Relaxed structures: Au4ZnGe

One point defect at a time was put into Au4ZnGe: Ge-on-Zn antisite; Au-on-Zn antisite; Ge vacancy. The perfect cell has 36 atoms. Its lattice was held, and the atoms relaxed.

A neutral Ge-on-Zn antisite in Au4ZnGe (Fddd), 36-atom cell, relaxed in PBEsol:
{"group": "F222", "cell": {"a": 9.049, "b": 14.694, "c": 18.795}, "sites": [["Au", "16k", 0, 0.1525, 0.2481], ["Au", "16k", 0.0004, 0.1532, 0.9157], ["Au", "16k", 0.0009, 0.1533, 0.5813], ["Au", "16k", 0.2492, 0.0972, 0.5015], ["Au", "16k", 0.2496, 0.0987, 0.8351], ["Au", "16k", 0.2499, 0.0926, 0.1659], ["Ge", "4a", 0, 0, 0], ["Ge", "4c", 0.25, 0.25, 0.25], ["Ge", "4d", 0.25, 0.25, 0.75], ["Ge", "8g", 0, 0, 0.3306], ["Ge", "8h", 0.25, 0.25, 0.0871], ["Zn", "4b", 0, 0, 0.5], ["Zn", "8g", 0, 0, 0.1659], ["Zn", "8h", 0.25, 0.25, 0.5833]]}

A neutral Au-on-Zn antisite in Au4ZnGe (Fddd), 36-atom cell, relaxed in PBEsol:
{"group": "F222", "cell": {"a": 9.049, "b": 14.694, "c": 18.795}, "sites": [["Au", "4b", 0, 0, 0.5], ["Au", "16k", 0.0002, 0.1525, 0.2512], ["Au", "16k", 0.0008, 0.1482, 0.0879], ["Au", "16k", 0.001, 0.1622, 0.4194], ["Au", "16k", 0.2437, 0.1027, 0.0007], ["Au", "16k", 0.2484, 0.0959, 0.334], ["Au", "16k", 0.2497, 0.0955, 0.6699], ["Ge", "4a", 0, 0, 0], ["Ge", "4c", 0.25, 0.25, 0.25], ["Ge", "8g", 0, 0, 0.35], ["Ge", "8h", 0.25, 0.25, 0.5897], ["Zn", "4d", 0.25, 0.25, 0.75], ["Zn", "8g", 0, 0, 0.1712], ["Zn", "8h", 0.25, 0.25, 0.0869]]}

A neutral Ge vacancy in Au4ZnGe (Fddd), 36-atom cell, relaxed in PBEsol:
{"group": "F222", "cell": {"a": 9.049, "b": 14.694, "c": 18.795}, "sites": [["Au", "16k", 0.0006, 0.1544, 0.751], ["Au", "16k", 0.0008, 0.1537, 0.9114], ["Au", "16k", 0.001, 0.152, 0.5825], ["Au", "16k", 0.2482, 0.0974, 0.9956], ["Au", "16k", 0.2496, 0.0985, 0.3324], ["Au", "16k", 0.2497, 0.1005, 0.8285], ["Ge", "4a", 0, 0, 0], ["Ge", "8g", 0, 0, 0.3329], ["Ge", "8h", 0.25, 0.25, 0.0765], ["Zn", "4b", 0, 0, 0.5], ["Zn", "4c", 0.25, 0.25, 0.25], ["Zn", "8g", 0, 0, 0.1678], ["Zn", "8h", 0.25, 0.25, 0.5901]]}
